Cubic Mg4Hf4Cu3AgCd4 from first principles

Mg4Hf4Cu3AgCd4 was derived from MgHfCuZn (F-43m) by replacing 25% of the Cu by Ag in an ordered pattern, then replacing Zn by Cd.

How was it computed?
We optimised the atoms and lattice with plane-wave r2SCAN in VASP, keeping the symmetry. For comparison we relaxed it with the machine-learned potential PET-MAD-S 1.6.

Computing times, on virtual CPUs of a shared Intel Xeon server
Method | k-points | One run
r2SCAN (VASP) | 5×5×5 | 3.1 min on 8 CPUs
rMS-RPBEl (VASP) | 5×5×5 | 5.7 min on 4 CPUs
PET-MAD-S 1.6 | n/a | under 1 s on 1 CPU
One run is the wall time to compute the 16-atom cell from scratch, at fixed geometry with those k-points, plus any analysis of its bands, orbitals and charges, which differs between methods.

In a related crystal, the density of states within 0.4 eV of E_F still moved on a denser k-mesh. The density of states is a broadened average over interpolated bands, and can be 20% or more from the value at the Fermi level itself.

What does the calculation predict?
Property | Method and value
Formation energy (eV/atom) | r2SCAN gives −0.018, PET-MAD-S 1.6 gives −0.043
Volume per atom (Å³) | r2SCAN gives 18.38, PET-MAD-S 1.6 gives 18.26
Bulk modulus (GPa) | PET-MAD-S 1.6 gives 97
Density of states within 0.4 eV of E_F (states/eV per atom) | r2SCAN gives 0.37

It has no band gap in r2SCAN.

What is known of its stability?
At 0 K, PET-MAD-S 1.6 finds no imaginary vibration at the zone centre.

Where are the atoms?
The crystal is cubic (P-43m). Its primitive cell in POSCAR format:
Mg4Hf4Cu3AgCd4
1.0
-6.6502 0 0
0 0 6.6502
0 6.6502 0
Mg Ag Cu Cd Hf
4 1 3 4 4
Direct
0.9982 0.0018 0.0018
0.9982 0.4982 0.4982
0.5018 0.0018 0.4982
0.5018 0.4982 0.0018
0.25 0.75 0.75
0.25 0.25 0.25
0.75 0.75 0.25
0.75 0.25 0.75
0.75 0.25 0.25
0.75 0.75 0.75
0.25 0.25 0.75
0.25 0.75 0.25
0.5052 0.4948 0.4948
0.5052 0.0052 0.0052
0.9948 0.4948 0.0052
0.9948 0.0052 0.4948